Relaxed structures: BaCuAlSi2

In BaCuAlSi2, every Ba atom was replaced by Sr or La. Each began in the structure of BaCuAlSi2, and the atoms and the lattice relaxed within its symmetry.

BaCuAlSi2 (I-4m2), relaxed in r2SCAN+SOC:
{"group": "I-4m2", "cell": {"a": 4.391, "c": 10.292}, "sites": [["Al", "2c", 0, 0.5, 0.25], ["Ba", "2a", 0, 0, 0], ["Cu", "2d", 0, 0.5, 0.75], ["Si", "4e", 0, 0, 0.378]]}

SrCuAlSi2 (I-4m2), relaxed in PBEsol (doubtful: two programs disagree under PBEsol):
{"group": "I-4m2", "cell": {"a": 4.205, "c": 10.191}, "sites": [["Al", "2c", 0, 0.5, 0.25], ["Cu", "2d", 0, 0.5, 0.75], ["Si", "4e", 0, 0, 0.3818], ["Sr", "2a", 0, 0, 0]]}
